Relaxed structures: TaRh5

In TaRh5, every Rh atom was replaced by Co, Cu, Ru or Au. Each began in the structure of TaRh5, and the atoms and the lattice relaxed within its symmetry.

TaRh5 (Cmmm), relaxed in SG4 (VASP):
{"group": "Cmmm", "cell": {"a": 3.832, "b": 11.453, "c": 3.838}, "sites": [["Rh", "2c", 0, 0.5, 0.5], ["Rh", "4i", 0, 0.3365, 0], ["Rh", "4j", 0, 0.1684, 0.5], ["Ta", "2a", 0, 0, 0]]}

TaRh5 (Cmmm), relaxed in r2SCAN+rVV10 (our DFT code):
{"group": "Cmmm", "cell": {"a": 3.837, "b": 11.467, "c": 3.849}, "sites": [["Rh", "2c", 0, 0.5, 0.5], ["Rh", "4i", 0, 0.3372, 0], ["Rh", "4j", 0, 0.1681, 0.5], ["Ta", "2a", 0, 0, 0]]}

TaCu5 (Cmmm), relaxed in r2SCAN+rVV10 (our DFT code):
{"group": "Cmmm", "cell": {"a": 3.924, "b": 10.98, "c": 3.501}, "sites": [["Cu", "2c", 0, 0.5, 0.5], ["Cu", "4i", 0, 0.332, 0], ["Cu", "4j", 0, 0.1739, 0.5], ["Ta", "2a", 0, 0, 0]]}

TaRu5 (Cmmm), relaxed in PBEsol (our DFT code):
{"group": "Cmmm", "cell": {"a": 3.812, "b": 11.674, "c": 3.792}, "sites": [["Ru", "2c", 0, 0.5, 0.5], ["Ru", "4i", 0, 0.3258, 0], ["Ru", "4j", 0, 0.1727, 0.5], ["Ta", "2a", 0, 0, 0]]}

TaRu5 (Cmmm), relaxed in r2SCAN+rVV10 (our DFT code):
{"group": "Cmmm", "cell": {"a": 3.818, "b": 11.714, "c": 3.796}, "sites": [["Ru", "2c", 0, 0.5, 0.5], ["Ru", "4i", 0, 0.3254, 0], ["Ru", "4j", 0, 0.1729, 0.5], ["Ta", "2a", 0, 0, 0]]}

TaAu5 (Cmmm), relaxed in SG4 (VASP):
{"group": "Cmmm", "cell": {"a": 4.302, "b": 11.996, "c": 3.961}, "sites": [["Au", "2c", 0, 0.5, 0.5], ["Au", "4i", 0, 0.3368, 0], ["Au", "4j", 0, 0.1635, 0.5], ["Ta", "2a", 0, 0, 0]]}

TaAu5 (Cmmm), relaxed in r2SCAN+rVV10 (our DFT code):
{"group": "Cmmm", "cell": {"a": 4.367, "b": 11.966, "c": 3.97}, "sites": [["Au", "2c", 0, 0.5, 0.5], ["Au", "4i", 0, 0.3367, 0], ["Au", "4j", 0, 0.1627, 0.5], ["Ta", "2a", 0, 0, 0]]}

TaCo5 (Cmmm), held on the lattice of TaRh5, spin-polarized, relaxed in r2SCAN (our DFT code):
{"group": "Cmmm", "cell": {"a": 3.849, "b": 11.503, "c": 3.861}, "sites": [["Co", "2c", 0, 0.5, 0.5], ["Co", "4i", 0, 0.3289, 0], ["Co", "4j", 0, 0.1722, 0.5], ["Ta", "2a", 0, 0, 0]]}

TaCo5 (Cmmm), held on the lattice of TaRh5, spin-polarized, relaxed in PBEsol (our DFT code):
{"group": "Cmmm", "cell": {"a": 3.832, "b": 11.452, "c": 3.838}, "sites": [["Co", "2c", 0, 0.5, 0.5], ["Co", "4i", 0, 0.3241, 0], ["Co", "4j", 0, 0.1759, 0.5], ["Ta", "2a", 0, 0, 0]]}

TaCo5 (Cmmm), held on the lattice of TaRh5, spin-polarized, relaxed in r2SCAN+rVV10 (our DFT code):
{"group": "Cmmm", "cell": {"a": 3.837, "b": 11.466, "c": 3.849}, "sites": [["Co", "2c", 0, 0.5, 0.5], ["Co", "4i", 0, 0.3276, 0], ["Co", "4j", 0, 0.1731, 0.5], ["Ta", "2a", 0, 0, 0]]}
